Relaxed structures: Ca2AlF8

Films of Ca2AlF8 with (100) faces were cut to different thicknesses. Each has the bulk's composition, and bare surfaces. Indices refer to the conventional cell of the ordered crystal (C2/m). The in-plane lattice was held at the bulk's, and all atoms relaxed.

Ca2AlF8 (C2/m), relaxed in PBEsol (our DFT code):
{"group": "C2/m", "cell": {"a": 9.398, "b": 7.045, "c": 4.493, "beta": 111.26}, "sites": [["Al", "2a", 0, 0, 0], ["Ca", "4i", 0.1682, 0.5, 0.3644], ["F", "4i", 0.0914, 0.5, 0.8025], ["F", "4i", 0.1189, 0, 0.7681], ["F", "8j", 0.1266, 0.1791, 0.2535]]}

Ca2AlF8 (C2/m), relaxed in r2SCAN+D3(BJ)-ATM (our DFT code):
{"group": "C2/m", "cell": {"a": 9.375, "b": 7.01, "c": 4.5, "beta": 111.41}, "sites": [["Al", "2a", 0, 0, 0], ["Ca", "4i", 0.1691, 0.5, 0.3651], ["F", "4i", 0.0929, 0.5, 0.8026], ["F", "4i", 0.1175, 0, 0.7667], ["F", "8j", 0.1263, 0.1792, 0.2515]]}

Ca2AlF8 (C2/m), relaxed in LDA (CP2K):
{"group": "C2/m", "cell": {"a": 9.289, "b": 6.948, "c": 4.416, "beta": 111.05}, "sites": [["Al", "2a", 0, 0, 0], ["Ca", "4i", 0.1679, 0.5, 0.3661], ["F", "4i", 0.0929, 0.5, 0.8071], ["F", "4i", 0.1153, 0, 0.7579], ["F", "8j", 0.128, 0.1796, 0.2506]]}

The (100) surface of Ca2AlF8 (C2/m), 4.4 Å film, relaxed in r2SCAN (our DFT code):
11
Lattice="4.5113 0 0 0 7.0308 0 0 0 15.9454" pbc="T T F"
Ca 2.749 0 6.736
F 2.238 2.189 6.817
F 2.238 4.842 6.817
F 0.468 0 7.001
F 0.113 3.515 7.162
Al 1.711 3.515 7.973
F 3.308 3.515 8.784
F 2.953 0 8.944
F 1.183 2.189 9.128
F 1.183 4.842 9.128
Ca 0.673 0 9.21

The (100) surface of Ca2AlF8 (C2/m), 4.4 Å film, relaxed in PBEsol (our DFT code):
11
Lattice="4.4928 0 0 0 7.0448 0 0 0 15.9454" pbc="T T F"
Ca 2.736 0 6.747
F 2.228 2.182 6.809
F 2.228 4.863 6.809
F 0.464 0 7.006
F 0.109 3.522 7.16
Al 1.704 3.522 7.973
F 3.298 3.522 8.785
F 2.944 0 8.94
F 1.179 2.182 9.137
F 1.179 4.863 9.137
Ca 0.671 0 9.198

The (100) surface of Ca2AlF8 (C2/m), 4.4 Å film, relaxed in r2SCAN+D3(BJ)-ATM (our DFT code):
11
Lattice="4.5009 0 0 0 7.0097 0 0 0 15.9454" pbc="T T F"
Ca 2.744 0 6.735
F 2.233 2.183 6.816
F 2.233 4.827 6.816
F 0.468 0 7.002
F 0.109 3.505 7.161
Al 1.707 3.505 7.973
F 3.304 3.505 8.784
F 2.946 0 8.944
F 1.18 2.183 9.13
F 1.18 4.827 9.13
Ca 0.67 0 9.211

The (100) surface of Ca2AlF8 (C2/m), 4.4 Å film, relaxed in LDA (CP2K):
11
Lattice="4.4157 0 0 0 6.9478 0 0 0 15.9454" pbc="T T F"
Ca 2.695 0 6.726
F 2.194 2.157 6.818
F 2.194 4.791 6.818
F 0.468 0 7.017
F 0.087 3.474 7.173
Al 1.674 3.474 7.973
F 3.262 3.474 8.773
F 2.881 0 8.928
F 1.155 2.157 9.127
F 1.155 4.791 9.127
Ca 0.654 0 9.219

The (100) surface of Ca2AlF8 (C2/m), 8.8 Å film, relaxed in r2SCAN (our DFT code):
22
Lattice="4.5113 0 0 0 7.0308 0 0 0 20.3245" pbc="T T F"
F 2.354 2.198 6.79
F 0.239 3.515 6.827
F 2.354 4.832 6.79
Ca 2.818 0 6.855
F 0.549 0 7.164
Al 1.695 3.515 7.838
F 3.158 3.515 8.845
F 2.931 0 8.978
F 0.985 2.256 8.993
F 0.985 4.775 8.993
Ca 0.673 0 9.579
Ca 4.458 3.515 10.746
F 4.147 1.26 11.332
F 2.201 3.515 11.347
F 4.147 5.771 11.332
F 1.974 0 11.479
Al 3.437 0 12.486
F 0.071 3.515 13.16
F 0.382 0 13.497
F 2.778 1.317 13.535
Ca 2.314 3.515 13.47
F 2.778 5.714 13.535

The (100) surface of Ca2AlF8 (C2/m), 8.8 Å film, relaxed in PBEsol (our DFT code):
22
Lattice="4.4928 0 0 0 7.0448 0 0 0 20.3245" pbc="T T F"
F 2.353 2.195 6.783
F 0.243 3.522 6.803
F 2.353 4.85 6.783
Ca 2.798 0 6.871
F 0.54 0 7.174
Al 1.69 3.522 7.831
F 3.15 3.522 8.85
F 2.911 0 8.978
F 0.976 2.259 8.995
F 0.976 4.786 8.995
Ca 0.665 0 9.581
Ca 4.446 3.522 10.744
F 4.135 1.263 11.33
F 2.2 3.522 11.346
F 4.135 5.781 11.33
F 1.961 0 11.474
Al 3.421 0 12.494
F 0.078 3.522 13.15
F 0.375 0 13.521
F 2.758 1.328 13.542
Ca 2.313 3.522 13.454
F 2.758 5.717 13.542

The (100) surface of Ca2AlF8 (C2/m), 8.8 Å film, relaxed in r2SCAN+D3(BJ)-ATM (our DFT code):
22
Lattice="4.5009 0 0 0 7.0097 0 0 0 20.3245" pbc="T T F"
F 2.347 2.192 6.788
F 0.231 3.505 6.832
F 2.347 4.817 6.788
Ca 2.817 0 6.86
F 0.552 0 7.171
Al 1.689 3.505 7.84
F 3.152 3.505 8.845
F 2.928 0 8.984
F 0.984 2.246 8.994
F 0.984 4.763 8.994
Ca 0.675 0 9.582
Ca 4.445 3.505 10.742
F 4.136 1.259 11.331
F 2.192 3.505 11.341
F 4.136 5.751 11.331
F 1.968 0 11.48
Al 3.431 0 12.484
F 0.067 3.505 13.153
F 0.388 0 13.493
F 2.773 1.313 13.536
Ca 2.303 3.505 13.465
F 2.773 5.697 13.536

The (100) surface of Ca2AlF8 (C2/m), 8.8 Å film, relaxed in LDA (CP2K):
22
Lattice="4.4157 0 0 0 6.9478 0 0 0 20.3245" pbc="T T F"
F 2.268 2.169 6.78
F 2.268 4.779 6.78
Ca 2.755 0 6.902
F 0.153 3.474 6.892
F 0.539 0 7.24
Al 1.637 3.474 7.835
F 3.109 3.474 8.815
F 2.863 0 9.022
F 0.968 2.219 9.006
F 0.968 4.729 9.006
Ca 0.659 0 9.607
Ca 4.365 3.474 10.718
F 4.055 1.255 11.318
F 2.16 3.474 11.302
F 4.055 5.693 11.318
F 1.915 0 11.51
Al 3.386 0 12.489
F 0.069 3.474 13.084
F 0.455 0 13.433
Ca 2.268 3.474 13.423
F 2.755 1.305 13.545
F 2.755 5.642 13.545

The (100) surface of Ca2AlF8 (C2/m), 13.1 Å film, relaxed in r2SCAN (our DFT code):
33
Lattice="4.5113 0 0 0 7.0308 0 0 0 24.7035" pbc="T T F"
Ca 2.812 0 6.794
F 0.294 3.515 6.833
F 2.411 2.207 6.856
F 2.411 4.823 6.856
F 0.543 0 7.083
Al 1.718 3.515 7.892
F 2.908 0 8.91
F 0.975 2.261 9.015
F 3.131 3.515 8.974
F 0.975 4.77 9.015
Ca 0.644 0 9.494
Ca 4.477 3.515 10.845
F 4.103 1.262 11.235
F 4.103 5.769 11.235
F 1.942 0 11.371
F 2.2 3.515 11.549
Al 3.421 0 12.352
F 0.131 3.515 13.154
F 0.389 0 13.332
F 2.739 1.262 13.469
F 2.739 5.769 13.469
Ca 2.365 3.515 13.859
Ca 1.687 0 15.209
F 1.356 2.261 15.689
F 3.711 3.515 15.729
F 1.356 4.77 15.689
F 3.934 0 15.794
Al 0.614 3.515 16.812
F 1.788 0 17.62
F 4.431 2.207 17.848
F 4.431 4.823 17.848
Ca 4.03 0 17.91
F 2.037 3.515 17.87

The (100) surface of Ca2AlF8 (C2/m), 13.1 Å film, relaxed in PBEsol (our DFT code):
33
Lattice="4.4928 0 0 0 7.0448 0 0 0 24.7035" pbc="T T F"
Ca 2.794 0 6.805
F 2.403 2.204 6.844
F 0.29 3.522 6.817
F 2.403 4.84 6.844
F 0.535 0 7.084
Al 1.712 3.522 7.884
F 2.895 0 8.903
F 0.969 2.264 9.018
F 3.127 3.522 8.972
F 0.969 4.781 9.018
Ca 0.641 0 9.492
Ca 4.463 3.522 10.852
F 4.096 1.266 11.23
F 4.096 5.778 11.23
F 1.934 0 11.358
F 2.201 3.522 11.557
Al 3.407 0 12.352
F 0.121 3.522 13.147
F 0.388 0 13.345
F 2.718 1.266 13.473
F 2.718 5.778 13.473
Ca 2.351 3.522 13.851
Ca 1.681 0 15.211
F 1.352 2.264 15.686
F 3.687 3.522 15.731
F 1.352 4.781 15.686
F 3.92 0 15.801
Al 0.61 3.522 16.82
F 1.786 0 17.619
Ca 4.021 0 17.899
F 4.411 2.204 17.86
F 2.031 3.522 17.887
F 4.411 4.84 17.86

The (100) surface of Ca2AlF8 (C2/m), 13.1 Å film, relaxed in r2SCAN+D3(BJ)-ATM (our DFT code):
33
Lattice="4.5009 0 0 0 7.0097 0 0 0 24.7035" pbc="T T F"
Ca 2.809 0 6.802
F 0.285 3.505 6.846
F 2.404 2.201 6.86
F 2.404 4.808 6.86
F 0.544 0 7.09
Al 1.713 3.505 7.899
F 2.903 0 8.918
F 0.975 2.252 9.022
F 3.13 3.505 8.976
F 0.975 4.758 9.022
Ca 0.643 0 9.501
Ca 4.469 3.505 10.849
F 4.093 1.26 11.236
F 4.093 5.749 11.236
F 1.934 0 11.374
F 2.196 3.505 11.547
Al 3.413 0 12.352
F 0.13 3.505 13.157
F 0.391 0 13.33
F 2.734 1.26 13.468
F 2.734 5.749 13.468
Ca 2.358 3.505 13.855
Ca 1.683 0 15.202
F 1.351 2.252 15.682
F 3.697 3.505 15.728
F 1.351 4.758 15.682
F 3.924 0 15.786
Al 0.613 3.505 16.805
F 1.781 0 17.613
F 4.423 2.201 17.844
F 4.423 4.808 17.844
Ca 4.017 0 17.902
F 2.04 3.505 17.858

The (100) surface of Ca2AlF8 (C2/m), 13.1 Å film, relaxed in LDA (CP2K):
33
Lattice="4.4157 0 0 0 6.9478 0 0 0 24.7035" pbc="T T F"
Ca 2.753 0 6.837
F 2.333 2.178 6.868
F 2.333 4.769 6.868
F 0.214 3.474 6.953
F 0.536 0 7.147
Al 1.683 3.474 7.926
F 2.845 0 8.944
F 3.124 3.474 8.959
F 0.989 2.227 9.072
F 0.989 4.721 9.072
Ca 0.63 0 9.52
Ca 4.401 3.474 10.869
F 4.016 1.253 11.235
F 4.016 5.695 11.235
F 1.879 0 11.389
F 2.184 3.474 11.548
Al 3.349 0 12.352
F 0.098 3.474 13.156
F 0.403 0 13.315
F 2.681 1.253 13.468
F 2.681 5.695 13.468
Ca 2.296 3.474 13.835
Ca 1.652 0 15.184
F 1.292 2.227 15.632
F 1.292 4.721 15.632
F 3.574 3.474 15.745
F 3.852 0 15.759
Al 0.598 3.474 16.778
F 1.746 0 17.556
F 4.365 2.178 17.835
F 2.067 3.474 17.751
F 4.365 4.769 17.835
Ca 3.944 0 17.867
